Relaxed structures: ZnS

The crystal structure of ZnS was changed from R3m to P63mc, NiAs type or zinc blende. The composition was held, and the atoms and the lattice relaxed within each structure's symmetry.

ZnS (P63/mmc), unstable to distortion according to a learned potential, relaxed in PBE (VASP):
{"group": "P6_3/mmc", "cell": {"a": 3.625, "c": 5.915}, "sites": [["S", "2c", "1/3", "2/3", 0.25], ["Zn", "2a", 0, 0, 0]]}
